Hexagonal Hf3Pd3BiSb2 from first principles

This crystal was modelled from HfPdAs (P-62m) by replacing As by Sb, then replacing 33.3% of the Sb by Bi in an ordered pattern.

The geometry is from r2SCAN (VASP, 450 eV cutoff) under symmetry constraints. Single-point runs followed with the hybrid HSE06 (VASP). Values from PBEsol (VASP) and the machine-learned potential PET-OMat-S follow a separate relaxation.

Computing times, on virtual CPUs of a shared Intel Xeon server
Method | k-points | One run
r2SCAN (VASP) | 6×6×8 | not given
r2SCAN (GPAW) | 6×6×8 | 18 min on 8 CPUs
PBEsol (VASP) | 6×6×8 | not given
LAK (VASP) | 6×6×8 | not given
HSE06 (VASP) | 6×6×8 | not given
PET-OMat-S | n/a | under 1 s on 1 CPU
One run is the wall time to compute the 9-atom cell from scratch, at fixed geometry with those k-points, plus any analysis of its bands, orbitals and charges, which differs between methods. HSE06 (VASP) takes its exact exchange from every second k-point along each axis.

A machine-learned potential finds that this structure, once disturbed, distorts and gains at least 5 meV per atom. HSE06 tends to make a metal's bands too wide and its moments too large, so a GGA is often nearer to measurement. The density of states is a broadened average over interpolated bands, and can be 20% or more from the value at the Fermi level itself.

The crystal is hexagonal (P-62m). Its primitive cell in JSON:
{"lattice_angstrom": [[7.0898, 0.0, 0.0], [-3.5449, 6.14, 0.0], [0.0, 0.0, 4.1374]], "species": ["Bi", "Sb", "Sb", "Pd", "Pd", "Pd", "Hf", "Hf", "Hf"], "fractional": [[0.0, 0.0, 0.0], [0.6667, 0.3333, 0.5], [0.3333, 0.6667, 0.5], [0.0, 0.2731, 0.5], [0.2731, 0.0, 0.5], [0.7269, 0.7269, 0.5], [0.0, 0.5848, 0.0], [0.5848, 0.0, 0.0], [0.4152, 0.4152, 0.0]]}

Formation energy (eV/atom): r2SCAN gives −0.467, PBEsol gives −0.491, PET-OMat-S gives −0.444
Volume per atom (Å³): r2SCAN gives 20.01, PBEsol gives 19.54, PET-OMat-S gives 20.36
Bulk modulus (GPa): PET-OMat-S gives 119
Density of states within 0.4 eV of E_F (states/eV per atom): r2SCAN gives 0.59, HSE06 gives 0.50, PBEsol gives 0.60

It has no band gap in r2SCAN, and the states at the Fermi level are mainly Hf d and Pd d. It has none in HSE06 either.

At 0 K, PET-OMat-S finds a vibration that is very soft or unstable.